Relaxed structures: MgCdCl4

In a sheet of MgCdCl4, every Mg atom was replaced by Ca, Mn, Zn or Hg. Each began in the structure of MgCdCl4, and the atoms and the in-plane lattice relaxed within its symmetry.

A sheet of CaCdCl4, relaxed in PBEsol (VASP):
6
Lattice="0 3.9365 0 -6.7771 0 0 0 0 16.0053" pbc="T T F"
Cl -4.443 0 6.577
Cl -1.184 1.968 6.562
Ca 0 0 8.003
Cd -3.389 1.968 8.003
Cl -2.334 0 9.428
Cl -5.593 1.968 9.443

A sheet of MnCdCl4, spin-polarized, relaxed in PBEsol (VASP):
6
Lattice="0 3.7193 0 -6.4762 0 0 0 0 15.9108" pbc="T T F"
Cl -4.403 0 6.533
Cl -1.001 1.86 6.567
Mn 0 0 7.955
Cd -3.238 1.86 7.955
Cl -5.475 1.86 9.344
Cl -2.073 0 9.378

A sheet of ZnCdCl4, relaxed in PBEsol (VASP):
6
Lattice="0 3.6606 0 -6.3998 0 0 0 0 15.8608" pbc="T T F"
Cl -4.404 0 6.512
Cl -0.971 1.83 6.559
Zn 0 0 7.93
Cd -3.2 1.83 7.93
Cl -1.996 0 9.349
Cl -5.429 1.83 9.302

A sheet of HgCdCl4, relaxed in PBEsol (VASP):
6
Lattice="0 3.8547 0 -6.6887 0 0 0 0 16.0164" pbc="T T F"
Cl -4.421 0 6.569
Cl -1.147 1.927 6.559
Hg 0 0 8.008
Cd -3.344 1.927 8.008
Cl -2.268 0 9.447
Cl -5.542 1.927 9.457

A sheet of MnCdCl4, held on the lattice of MgCdCl4, spin-polarized, relaxed in PBEsol (VASP):
6
Lattice="0 3.71 0 -6.46 0 0 0 0 15.8701" pbc="T T F"
Cl -4.392 0 6.507
Cl -0.999 1.855 6.543
Mn 0 0 7.935
Cd -3.23 1.855 7.935
Cl -5.461 1.855 9.327
Cl -2.068 0 9.363
